Crystal record: Na10N3Cl (P-6m2)

This crystal was modelled from Li10N3Cl (P-6m2; itself made from Li10N3Br by substitution) by replacing Li by Na.

We optimised the atoms and lattice with plane-wave PBEsol in VASP, keeping the symmetry. For comparison we relaxed it with the machine-learned potential PET-OMat-S.

Computing times, on virtual CPUs of a shared server
Method | k-points | One run
PBEsol (VASP) | 4×4×7 | 4.1 min on 1 CPU
r2SCAN+D4 (VASP) | 4×4×7 | 7.4 min on 4 CPUs
PET-OMat-S | n/a | under 1 s on 1 CPU
One run is the wall time to compute the 14-atom cell from scratch, at fixed geometry with those k-points, plus any analysis of its bands, orbitals and charges, which differs between methods.

A machine-learned potential finds that this structure, once disturbed, distorts and gains at least 23 meV per atom.

The crystal is hexagonal (P-6m2). Its primitive cell in POSCAR format:
Na10N3Cl
1.0
8.8515 0 0
-4.4257 7.6656 0
0 0 4.6277
Na N Cl
10 3 1
Direct
0.7793 0.5587 0
0.4413 0.2207 0
0.7793 0.2207 0
0.1592 0.3183 0
0.4901 0.5099 0.5
0.0198 0.5099 0.5
0.4901 0.9802 0.5
0.3333 0.6667 0
0.1592 0.8408 0
0.6817 0.8408 0
0.49 0.51 0
0.49 0.9801 0
0.0199 0.51 0
0 0 0.5

At 0 K, PET-OMat-S finds it unstable, with imaginary vibration at the zone centre (down to 79i cm⁻¹).

Property | PBEsol | PET-OMat-S
Formation energy (eV/atom) | −0.038 | −0.066
Volume per atom (Å³) | 22.43 | 23.21

It has no band gap in PBEsol.